Relaxed structures: IrRh2

Films of IrRh2 with (001) faces were cut to different thicknesses. Each has the bulk's composition, and bare surfaces. The in-plane lattice was held at the bulk's, and all atoms relaxed.

IrRh2 (I41/amd), relaxed in r2SCAN:
{"group": "I4_1/amd", "origin": 2, "cell": {"a": 3.815, "c": 22.866}, "sites": [["Ir", "8e", 0, 0.25, 0.791], ["Rh", "8e", 0, 0.25, 0.1255], ["Rh", "8e", 0, 0.25, 0.2914]]}

IrRh2 (I41/amd), relaxed in PBEsol:
{"group": "I4_1/amd", "origin": 2, "cell": {"a": 3.797, "c": 22.762}, "sites": [["Ir", "8e", 0, 0.25, 0.7911], ["Rh", "8e", 0, 0.25, 0.1255], ["Rh", "8e", 0, 0.25, 0.2915]]}

The (001) surface of IrRh2 (I41/amd), 5.7 Å film, relaxed in r2SCAN:
6
Lattice="3.8152 0 0 0 3.8152 0 0 0 16.8182" pbc="T T F"
Ir 1.908 0 6.604
Rh 0 1.908 6.557
Rh 0 0 8.409
Rh 1.908 1.908 8.409
Ir 1.908 0 10.214
Rh 0 1.908 10.261

The (001) surface of IrRh2 (I41/amd), 5.7 Å film, relaxed in PBEsol:
6
Lattice="3.7969 0 0 0 3.7969 0 0 0 16.8182" pbc="T T F"
Ir 1.898 0 6.607
Rh 0 1.898 6.568
Rh 0 0 8.409
Rh 1.898 1.898 8.409
Ir 1.898 0 10.212
Rh 0 1.898 10.25

The (001) surface of IrRh2 (I41/amd), 11.4 Å film, relaxed in r2SCAN:
12
Lattice="3.8152 0 0 0 3.8152 0 0 0 22.5102" pbc="T T F"
Rh 0 1.908 6.549
Ir 1.908 0 6.588
Rh 0 0 8.383
Rh 1.908 1.908 8.392
Ir 1.908 0 10.307
Rh 0 1.908 10.296
Ir 0 0 12.203
Rh 1.908 1.908 12.214
Rh 1.908 0 14.127
Rh 0 1.908 14.118
Ir 0 0 15.922
Rh 1.908 1.908 15.962

The (001) surface of IrRh2 (I41/amd), 11.4 Å film, relaxed in PBEsol:
12
Lattice="3.7969 0 0 0 3.7969 0 0 0 22.5102" pbc="T T F"
Ir 1.898 0 6.604
Rh 0 1.898 6.572
Rh 0 0 8.396
Rh 1.898 1.898 8.404
Ir 1.898 0 10.31
Rh 0 1.898 10.3
Ir 0 0 12.2
Rh 1.898 1.898 12.21
Rh 1.898 0 14.114
Rh 0 1.898 14.106
Ir 0 0 15.907
Rh 1.898 1.898 15.939

The (001) surface of IrRh2 (I41/amd), 17.1 Å film, relaxed in r2SCAN:
18
Lattice="3.8152 0 0 0 3.8152 0 0 0 28.2023" pbc="T T F"
Rh 0 1.908 6.528
Ir 1.908 0 6.573
Rh 0 0 8.364
Rh 1.908 1.908 8.375
Ir 1.908 0 10.297
Rh 0 1.908 10.29
Ir 0 0 12.184
Rh 1.908 1.908 12.207
Rh 1.908 0 14.11
Rh 0 1.908 14.093
Ir 0 0 16.018
Rh 1.908 1.908 15.995
Rh 1.908 0 17.912
Ir 0 1.908 17.905
Rh 0 0 19.838
Rh 1.908 1.908 19.828
Ir 0 1.908 21.629
Rh 1.908 0 21.675

The (001) surface of IrRh2 (I41/amd), 17.1 Å film, relaxed in PBEsol:
18
Lattice="3.7969 0 0 0 3.7969 0 0 0 28.2023" pbc="T T F"
Ir 1.898 0 6.604
Rh 0 1.898 6.565
Rh 0 0 8.392
Rh 1.898 1.898 8.401
Ir 1.898 0 10.313
Rh 0 1.898 10.308
Ir 0 0 12.196
Rh 1.898 1.898 12.213
Rh 1.898 0 14.11
Rh 0 1.898 14.092
Ir 0 0 16.007
Rh 1.898 1.898 15.989
Rh 1.898 0 17.895
Ir 0 1.898 17.889
Rh 0 0 19.81
Rh 1.898 1.898 19.801
Rh 1.898 0 21.637
Ir 0 1.898 21.599

The (001) surface of IrRh2 (I41/amd), 22.8 Å film, relaxed in r2SCAN:
24
Lattice="3.8152 0 0 0 3.8152 0 0 0 33.8943" pbc="T T F"
Rh 0 1.908 6.512
Ir 1.908 0 6.561
Rh 0 0 8.35
Rh 1.908 1.908 8.363
Ir 1.908 0 10.285
Rh 0 1.908 10.28
Ir 0 0 12.17
Rh 1.908 1.908 12.189
Rh 1.908 0 14.097
Rh 0 1.908 14.08
Ir 0 0 16.006
Rh 1.908 1.908 15.994
Rh 1.908 0 17.9
Ir 0 1.908 17.888
Rh 0 0 19.815
Rh 1.908 1.908 19.798
Rh 1.908 0 21.706
Ir 0 1.908 21.724
Rh 0 0 23.615
Ir 1.908 1.908 23.61
Rh 1.908 0 25.531
Rh 0 1.908 25.544
Ir 1.908 1.908 27.333
Rh 0 0 27.382

The (001) surface of IrRh2 (I41/amd), 22.8 Å film, relaxed in PBEsol:
24
Lattice="3.7969 0 0 0 3.7969 0 0 0 33.8943" pbc="T T F"
Ir 1.898 0 6.604
Rh 0 1.898 6.562
Rh 0 0 8.391
Rh 1.898 1.898 8.402
Ir 1.898 0 10.313
Rh 0 1.898 10.309
Ir 0 0 12.194
Rh 1.898 1.898 12.209
Rh 1.898 0 14.11
Rh 0 1.898 14.093
Ir 0 0 16.008
Rh 1.898 1.898 15.999
Rh 1.898 0 17.895
Ir 0 1.898 17.886
Rh 0 0 19.802
Rh 1.898 1.898 19.784
Rh 1.898 0 21.685
Ir 0 1.898 21.701
Rh 0 0 23.585
Ir 1.898 1.898 23.582
Rh 1.898 0 25.492
Rh 0 1.898 25.503
Rh 0 0 27.332
Ir 1.898 1.898 27.291
